Relaxed structures: AlB3N4

A uniaxial stress strained AlB3N4 along [001]. Positive strain is tensile. Indices refer to the conventional cell of the ordered crystal (Pm). The atoms and the rest of the lattice relaxed, so that the only stress is the imposed one.

AlB3N4 (Pm), relaxed in r2SCAN+rVV10 (VASP):
{"group": "Pm", "cell": {"a": 4.462, "b": 2.623, "c": 5.209, "beta": 97.87}, "sites": [["Al", "1a", 0.5234, 0, 0.5818], ["B", "1a", 0.0207, 0, 0.9938], ["B", "1b", 0.5321, 0.5, 0.0779], ["B", "1b", 0.9766, 0.5, 0.4603], ["N", "1a", 0.1143, 0, 0.5255], ["N", "1a", 0.6719, 0, 0.952], ["N", "1b", 0.1785, 0.5, 0.024], ["N", "1b", 0.6474, 0.5, 0.3794]]}

AlB3N4 (Pm), -0.5% uniaxial strain along [001], relaxed in r2SCAN+rVV10 (VASP):
{"group": "Pm", "cell": {"a": 4.46, "b": 2.624, "c": 5.182, "beta": 97.58}, "sites": [["Al", "1a", 0.5224, 0, 0.5821], ["B", "1a", 0.0211, 0, 0.9924], ["B", "1b", 0.5324, 0.5, 0.0781], ["B", "1b", 0.9767, 0.5, 0.4599], ["N", "1a", 0.1136, 0, 0.5264], ["N", "1a", 0.6724, 0, 0.9514], ["N", "1b", 0.1787, 0.5, 0.0246], ["N", "1b", 0.6476, 0.5, 0.3796]]}

AlB3N4 (Pm), -0.5% uniaxial strain along [001], relaxed in rev-vdW-DF2 (Quantum ESPRESSO):
{"group": "Pm", "cell": {"a": 4.476, "b": 2.636, "c": 5.2, "beta": 97.11}, "sites": [["Al", "1a", 0.5222, 0, 0.5831], ["B", "1a", 0.0214, 0, 0.991], ["B", "1b", 0.5329, 0.5, 0.0788], ["B", "1b", 0.9769, 0.5, 0.4576], ["N", "1a", 0.1119, 0, 0.5282], ["N", "1a", 0.6728, 0, 0.952], ["N", "1b", 0.179, 0.5, 0.026], ["N", "1b", 0.6479, 0.5, 0.378]]}

AlB3N4 (Pm), -1% uniaxial strain along [001], relaxed in r2SCAN+rVV10 (VASP):
{"group": "Pm", "cell": {"a": 4.459, "b": 2.625, "c": 5.156, "beta": 97.34}, "sites": [["Al", "1a", 0.5217, 0, 0.5826], ["B", "1a", 0.0214, 0, 0.9914], ["B", "1b", 0.5327, 0.5, 0.0783], ["B", "1b", 0.9766, 0.5, 0.4595], ["N", "1a", 0.113, 0, 0.527], ["N", "1a", 0.6728, 0, 0.9513], ["N", "1b", 0.179, 0.5, 0.0248], ["N", "1b", 0.6477, 0.5, 0.3797]]}

AlB3N4 (Pm), -1% uniaxial strain along [001], relaxed in rev-vdW-DF2 (Quantum ESPRESSO):
{"group": "Pm", "cell": {"a": 4.474, "b": 2.638, "c": 5.174, "beta": 96.79}, "sites": [["Al", "1a", 0.5215, 0, 0.5834], ["B", "1a", 0.0216, 0, 0.9894], ["B", "1b", 0.5331, 0.5, 0.079], ["B", "1b", 0.9772, 0.5, 0.457], ["N", "1a", 0.1113, 0, 0.5295], ["N", "1a", 0.673, 0, 0.9514], ["N", "1b", 0.179, 0.5, 0.0268], ["N", "1b", 0.6483, 0.5, 0.378]]}

AlB3N4 (Pm), -1.5% uniaxial strain along [001], relaxed in r2SCAN+rVV10 (VASP):
{"group": "Pm", "cell": {"a": 4.457, "b": 2.627, "c": 5.13, "beta": 97.03}, "sites": [["Al", "1a", 0.5209, 0, 0.5829], ["B", "1a", 0.0216, 0, 0.9899], ["B", "1b", 0.5329, 0.5, 0.0785], ["B", "1b", 0.9768, 0.5, 0.4589], ["N", "1a", 0.1124, 0, 0.5282], ["N", "1a", 0.6731, 0, 0.9508], ["N", "1b", 0.1791, 0.5, 0.0255], ["N", "1b", 0.648, 0.5, 0.3799]]}

AlB3N4 (Pm), -1.5% uniaxial strain along [001], relaxed in rev-vdW-DF2 (Quantum ESPRESSO):
{"group": "Pm", "cell": {"a": 4.471, "b": 2.639, "c": 5.148, "beta": 96.44}, "sites": [["Al", "1a", 0.521, 0, 0.5838], ["B", "1a", 0.0216, 0, 0.9876], ["B", "1b", 0.5332, 0.5, 0.0792], ["B", "1b", 0.9777, 0.5, 0.4562], ["N", "1a", 0.1108, 0, 0.531], ["N", "1a", 0.6731, 0, 0.951], ["N", "1b", 0.1788, 0.5, 0.0278], ["N", "1b", 0.6487, 0.5, 0.378]]}

AlB3N4 (Pm), -1.5% uniaxial strain along [001], other dimensions held, relaxed in r2SCAN+rVV10 (VASP):
{"group": "Pm", "cell": {"a": 4.459, "b": 2.623, "c": 5.13, "beta": 97.7}, "sites": [["Al", "1a", 0.5214, 0, 0.5825], ["B", "1a", 0.0215, 0, 0.9915], ["B", "1b", 0.5327, 0.5, 0.0781], ["B", "1b", 0.9765, 0.5, 0.4601], ["N", "1a", 0.1132, 0, 0.5265], ["N", "1a", 0.673, 0, 0.9515], ["N", "1b", 0.1791, 0.5, 0.024], ["N", "1b", 0.6475, 0.5, 0.3804]]}

AlB3N4 (Pm), -1.5% uniaxial strain along [001], other dimensions held, relaxed in rev-vdW-DF2 (Quantum ESPRESSO):
{"group": "Pm", "cell": {"a": 4.477, "b": 2.635, "c": 5.148, "beta": 97.27}, "sites": [["Al", "1a", 0.5211, 0, 0.5831], ["B", "1a", 0.0217, 0, 0.9898], ["B", "1b", 0.5331, 0.5, 0.0786], ["B", "1b", 0.9769, 0.5, 0.4579], ["N", "1a", 0.1116, 0, 0.5288], ["N", "1a", 0.6733, 0, 0.9518], ["N", "1b", 0.1791, 0.5, 0.0259], ["N", "1b", 0.648, 0.5, 0.3787]]}
